HgMn6Te7 (I-4m2)

HgMn6Te7 was built from HgZn6Te7 (I-4m2; itself made from ZnTe by substitution) by replacing Zn by Mn.

Method
Structure relaxed by r2SCAN in the program VASP. Relaxed separately: PBEsol (VASP) and the machine-learned potential MACE-MPA-0.

Computing times, on virtual CPUs of a shared Intel Xeon server
Method | k-points | One run
r2SCAN (VASP) | 7×7×7 | not given
PBEsol (VASP) | 7×7×7 | not given
MACE-MPA-0 | n/a | under 1 s on 1 CPU
PBEsol+DMFT (w2dynamics) | 8×8×8 | 40 min on 16 CPUs
One run is the wall time to compute the 14-atom cell from scratch, at fixed geometry with those k-points, plus any analysis of its bands, orbitals and charges, which differs between methods. DMFT's k-points and times are for primitive cells, which can have fewer atoms, and one run covers its bands and all the iterations of its loop.

Spin-orbit coupling is left out of the properties listed below, though the crystal holds Hg and Te. The formation energy's elemental references include antiferromagnetic fcc Mn. The spins were started parallel, and another order may lie lower.

Structure
The crystal is tetragonal (I-4m2). Its primitive cell in POSCAR format:
HgMn6Te7
1.0
0 -4.5351 0
-4.5351 0 0
2.2676 -2.2676 -22.3424
Mn Te Hg
6 7 1
Direct
0.7855 0.2145 0.4291
0.2145 0.7855 0.5709
0.6436 0.3564 0.7128
0.0728 0.9272 0.8545
0.9272 0.0728 0.1455
0.3564 0.6436 0.2872
0.25 0.25 0.5
0.6791 0.8209 0.6419
0.1081 0.3919 0.7838
0.5383 0.9617 0.9235
0.9617 0.5383 0.0765
0.3919 0.1081 0.2162
0.8209 0.6791 0.3581
0.5 0.5 0

Properties
Property | r2SCAN | PBEsol | MACE-MPA-0
Band gap (eV) | 0.55 | 0.00 | n/a
Formation energy (eV/atom) | −0.505 | 0.100 | −0.148
Spin moment per atom (μB) | 2.14 | 2.08 | n/a
Volume per atom (Å³) | 32.82 | 30.84 | 33.58
Bulk modulus (GPa) | n/a | n/a | 39

In r2SCAN the valence edge is mainly Te p and Mn d; the conduction edge is mainly Mn d and Hg s. Dynamical mean-field theory (PBEsol+DMFT in w2dynamics; U = 6 eV and J = 0.76 eV on Mn d; a static U of 2 eV on Te p) describes the paramagnet at 600 K. Such results depend on U and J, and a gap is typically 0.6 eV off. The paramagnet is an insulator, whose states are 32% Mn d just below the gap and 5% just above. It has a gap of about 1.3 eV and unscreened d moments of up to 4.8 μB.

Stability
At 0 K, MACE-MPA-0 finds no imaginary vibration in a supercell of 56 atoms.